Magnetic moments of Sm2FeAl (Pbcm)

The starting structure is that of SmAl (Pbcm), with the Al on one of its sites replaced by Fe.

Method
VASP relaxed the atoms and the lattice in PBE, with PBE PAW potentials (Al, Fe_pv, Sm_3), a 520 eV cutoff, Gaussian smearing of 0.1 eV and 5×3×5 k-points along the computed cell's own vectors. The spins are collinear and spin–orbit coupling is left out, so no moment has an orbital part. An atom's moment is the part within a sphere round it, so the atoms' moments needn't add up to the cell's. In a test, such moments on V to Ni lay typically 0.2 to 0.4 μB from measured ordered moments. In a test, a search of spin orders like the one below ended with antiparallel spins for three in four known antiferromagnets, and with parallel ones for seven in eight ferromagnets.

Computing times, on virtual CPUs of a shared server
Method | k-points | Work | Runs | Total CPU time
PBE (VASP) | 5×3×5 | 1 cell of 16 atoms, relaxed | 9 | 3.5 h
A total includes any relaxation, mostly from another method's geometry, and further runs for band edges, spin states, other properties or references, whose cells and meshes can differ.

The 4f electrons of Sm are frozen in the core, as in Sm³⁺, so no computed moment includes theirs. By Hund's rules the free ion has 0.71 μB, from spin and orbit together, and a crystal's field can lower that. The PBE formation energy is against the pure elements, each relaxed by the same method, and has no fitted corrections. In a test on known compounds, such values lay typically 0.05 eV per atom from measured enthalpies, and over 0.18 in one case of ten. It doesn't show whether the crystal is stable against other compounds.

Structure
The crystal is orthorhombic (Pbcm). Its 16-atom cell in fractional coordinates:
a, b, c = 5.588, 11.232, 5.788 Å; α, β, γ = 90°, 90°, 90°
Al 0.3851 0.75 0
Al 0.6149 0.25 0
Al 0.3851 0.75 0.5
Al 0.6149 0.25 0.5
Fe 0.1563 0.5959 0.25
Fe 0.8437 0.0959 0.25
Fe 0.1563 0.9041 0.75
Fe 0.8437 0.4041 0.75
Sm 0.6603 0.5238 0.25
Sm 0.9002 0.8307 0.25
Sm 0.3397 0.0238 0.25
Sm 0.0998 0.3307 0.25
Sm 0.9002 0.6693 0.75
Sm 0.6603 0.9762 0.75
Sm 0.0998 0.1693 0.75
Sm 0.3397 0.4762 0.75

Spin moments in μB, without the 4f electrons of Sm, in the same order of atoms:
PBE: 0.00 0.00 0.00 0.00 2.09 −2.09 −2.09 2.09 −0.16 0.06 0.16 −0.06 −0.06 0.16 0.06 −0.16

Results
Net spin moment of the 16-atom cell, without the 4f electrons of Sm: PBE gives 0.00 μB
Formation energy: PBE gives −0.102 eV/atom
Volume: PBE gives 22.70 Å³ per atom

In PBE the state given has antiparallel spins that cancel, and no gap or one of under 0.1 eV. Its spins started with sizes of 3 μB on Fe. The crystal was first relaxed from a start with parallel spins, and two other patterns of signs were then tried at that geometry. The lower lay 35 meV per atom of Fe below the first state, so it was relaxed in its turn and is the one given. The first had parallel spins, with a net moment of 5.38 μB for this cell. An order that wasn't tried may lie lower. The relaxation kept the symmetry of the atoms and their starting spins. Any distortions of under 0.02 Å were then averaged out.